Al4As3Bi (Amm2)

Al4As3Bi was derived from Ga4As3Bi (Amm2) by replacing Ga by Al.

Method
The geometry is from PBEsol (our DFT code, 420 eV cutoff) under symmetry constraints. Single-point runs followed with the hybrid HSE06 (VASP). Values from the machine-learned potential PET-OMAD-S and r2SCAN (our DFT code) follow a separate relaxation.

Computing times, on virtual CPUs of a shared AMD EPYC server
Method | k-points | One run
PBEsol (our DFT code) | 9×5×5 | 77 s on 1 CPU
r2SCAN (our DFT code) | 9×5×5 | 41 s on 1 CPU
HSE06 (VASP) | 5×3×3 | not given
PET-OMAD-S | n/a | under 1 s on 1 CPU
One run is the wall time to compute the 8-atom cell from scratch, at fixed geometry with those k-points, plus any analysis of its bands, orbitals and charges, which differs between methods.

Spin-orbit coupling is left out of the properties listed below, though the crystal holds Bi.

Structure
The crystal is orthorhombic, Amm2 (No. 38), with a = 4.124 Å, b = 8.265 Å, c = 11.688 Å. Its sites are Al 2a (0, 0, 0.0000), 2a (0, 0, 0.5164), 4e (1/2, 0.263, 0.2710); As 2b (1/2, 0, 0.6400), 4d (0, 0.248, 0.3895); Bi 2b (1/2, 0, 0.1405).

Properties
Property | PBEsol | HSE06 | PET-OMAD-S | r2SCAN
Band gap (eV) | 0.16 | 0.87 | n/a | 0.65
Formation energy (eV/atom) | −0.250 | n/a | −0.245 | −0.418
Volume per atom (Å³) | 24.90 | n/a | 24.92 | 24.99
Bulk modulus (GPa) | 62 | n/a | 59 | 65
Harmonic-mean hole mass (m_e) | n/a | n/a | n/a | 0.19
Shear modulus (GPa) | 34 | n/a | 29 | 39
Debye temperature from elasticity (K) | 310 | n/a | 290 | 332
Highest TO phonon at Γ (cm⁻¹) | 361 | n/a | 353 | 373

The PBEsol gap is so narrow that the bands may be crossed or inverted.

Stability
At 0 K, PBEsol finds no imaginary vibration at the zone centre.